Relaxed structures: MnTe2

Biaxial strain was applied to MnTe2 in the (110) plane. Positive strain is tensile. The atoms and the rest of the lattice relaxed, so that the only stress is the imposed one.

MnTe2 (Pa-3), spin-polarized, relaxed in PBE (GPAW):
{"group": "Pa-3", "cell": {"a": 6.653}, "sites": [["Mn", "4a", 0, 0, 0], ["Te", "8c", 0.1358, 0.6358, 0.8642]]}

MnTe2 (Pa-3), -1.5% biaxial strain in the (110) plane, spin-polarized, relaxed in PBE (GPAW):
{"group": "P2_1/c", "cell": {"a": 6.642, "b": 6.55, "c": 6.637, "beta": 91.53}, "sites": [["Mn", "2a", 0, 0, 0], ["Mn", "2d", 0.5, 0, 0.5], ["Te", "4e", 0.1347, 0.1355, 0.639], ["Te", "4e", 0.3634, 0.635, 0.635]]}

MnTe2 (Pa-3), +1.5% biaxial strain in the (110) plane, spin-polarized, relaxed in PBE (GPAW):
{"group": "P2_1/c", "cell": {"a": 6.666, "b": 6.75, "c": 6.665, "beta": 91.46}, "sites": [["Mn", "2a", 0, 0, 0], ["Mn", "2d", 0.5, 0, 0.5], ["Te", "4e", 0.1359, 0.6358, 0.8669], ["Te", "4e", 0.3652, 0.136, 0.864]]}

MnTe2 (Pa-3), +3% biaxial strain in the (110) plane, spin-polarized, relaxed in PBE (GPAW):
{"group": "P2_1/c", "cell": {"a": 6.688, "b": 6.85, "c": 6.682, "beta": 92.86}, "sites": [["Mn", "2a", 0, 0, 0], ["Mn", "2d", 0.5, 0, 0.5], ["Te", "4e", 0.1354, 0.636, 0.8689], ["Te", "4e", 0.3658, 0.1361, 0.8643]]}

MnTe2 (Pa-3), +3% biaxial strain in the (110) plane, other dimensions held, spin-polarized, relaxed in PBE (GPAW):
{"group": "P2_1/c", "cell": {"a": 6.751, "b": 6.85, "c": 6.751, "beta": 91.69}, "sites": [["Mn", "2a", 0, 0, 0], ["Mn", "2d", 0.5, 0, 0.5], ["Te", "4e", 0.1349, 0.6345, 0.8677], ["Te", "4e", 0.3661, 0.1346, 0.8657]]}
